Relaxed structures: SnSe

Biaxial strain was applied to SnSe in the (100) plane. Positive strain is tensile. The atoms and the rest of the lattice relaxed, so that the only stress is the imposed one.

SnSe (Pnma), -2.4% biaxial strain in the (100) plane, relaxed in rev-vdW-DF2 (VASP):
{"group": "Pnma", "cell": {"a": 11.839, "b": 4.107, "c": 4.333}, "sites": [["Se", "4c", 0.1453, 0.25, 0.5282], ["Sn", "4c", 0.1205, 0.75, 0.086]]}

SnSe (Pnma), -1.2% biaxial strain in the (100) plane, relaxed in rev-vdW-DF2 (VASP):
{"group": "Pnma", "cell": {"a": 11.776, "b": 4.158, "c": 4.386}, "sites": [["Se", "4c", 0.1443, 0.25, 0.5265], ["Sn", "4c", 0.1209, 0.75, 0.0939]]}

SnSe (Pnma), +1.2% biaxial strain in the (100) plane, relaxed in rev-vdW-DF2 (VASP):
{"group": "Pnma", "cell": {"a": 11.649, "b": 4.259, "c": 4.492}, "sites": [["Se", "4c", 0.1433, 0.25, 0.5198], ["Sn", "4c", 0.1208, 0.75, 0.1059]]}

SnSe (Pnma), +2.4% biaxial strain in the (100) plane, relaxed in rev-vdW-DF2 (VASP):
{"group": "Pnma", "cell": {"a": 11.581, "b": 4.309, "c": 4.546}, "sites": [["Se", "4c", 0.1431, 0.25, 0.5153], ["Sn", "4c", 0.1204, 0.75, 0.1111]]}

SnSe (Pnma), +2.4% biaxial strain in the (100) plane, other dimensions held, relaxed in rev-vdW-DF2 (VASP):
{"group": "Pnma", "cell": {"a": 11.714, "b": 4.309, "c": 4.546}, "sites": [["Se", "4c", 0.1437, 0.25, 0.5174], ["Sn", "4c", 0.1221, 0.75, 0.1114]]}
